Relaxed structures: NaSbTe2

The crystal structure of NaSbTe2 was changed from P3m1 to P4/mmm or R-3m. The composition was held, and the atoms and the lattice relaxed within each structure's symmetry.

NaSbTe2 (P4/mmm), unstable to distortion according to a learned potential, relaxed in PBEsol:
{"group": "P4/mmm", "cell": {"a": 4.381, "c": 6.103}, "sites": [["Na", "1a", 0, 0, 0], ["Sb", "1d", 0.5, 0.5, 0.5], ["Te", "1b", 0, 0, 0.5], ["Te", "1c", 0.5, 0.5, 0]]}
